Monoclinic MgCd2HgTe4 from first principles

The starting structure is that of CdTe (F-43m), with 1/4 of the Cd replaced by Mg and 1/4 of the Cd replaced by Hg in one ordered arrangement.

Method
The geometry is from LDA (VASP, 450 eV cutoff) under symmetry constraints. Single-point runs followed with the hybrid HSE06@PBE (GPAW) and GLLB-SC (GPAW). Values from the machine-learned potential PET-OMat-S follow a separate relaxation.

Computing times, on virtual CPUs of a shared server
Method | k-points | One run
LDA (VASP) | 4×6×4 | not given
GLLB-SC (GPAW) | 4×6×4 | 6.4 min on 2 CPUs
HSE06@PBE (GPAW) | 2×3×2 | 3.5 min on 2 CPUs
PET-OMat-S | n/a | under 1 s on 1 CPU
One run is the wall time to compute the 8-atom cell from scratch, at fixed geometry with those k-points, plus any analysis of its bands, orbitals and charges, which differs between methods.

Spin-orbit coupling is left out of the properties listed below, though the crystal holds Hg and Te.

Structure
Monoclinic, Pm (No. 6), with a = 7.839 Å, b = 4.552 Å, c = 7.857 Å, β = 109.3°
Mg 1b (0.502, 1/2, 0.000)
Cd 1a (0.501, 0, 0.501), 1b (0.998, 1/2, 0.500)
Te 1a (0.125, 0, 0.376), 1a (0.622, 0, 0.876), 1b (0.623, 1/2, 0.373), 1b (0.128, 1/2, 0.875)
Hg 1a (0.000, 0, 0.000)

Mg has 4 Te at 2.76 to 2.77 Å; Cd has 4 Te at 2.78 Å; Hg has 4 Te at 2.79 to 2.80 Å.

Stability
At 0 K, LDA finds no imaginary vibration at the zone centre.

Properties
Band gap (eV): LDA gives 0.48, HSE06@PBE gives 1.40, GLLB-SC gives 1.30
Formation energy (eV/atom): LDA gives −0.418, PET-OMat-S gives −0.487
Volume per atom (Å³): LDA gives 33.08, PET-OMat-S gives 35.99
Bulk modulus (GPa): PET-OMat-S gives 34
Harmonic-mean electron mass (m_e): LDA gives 0.048, GLLB-SC gives 0.091
Harmonic-mean hole mass (m_e): LDA gives 0.13, GLLB-SC gives 0.20

In LDA the gap is direct; the valence edge is mainly Te p; the conduction edge is mainly Te s and Hg s.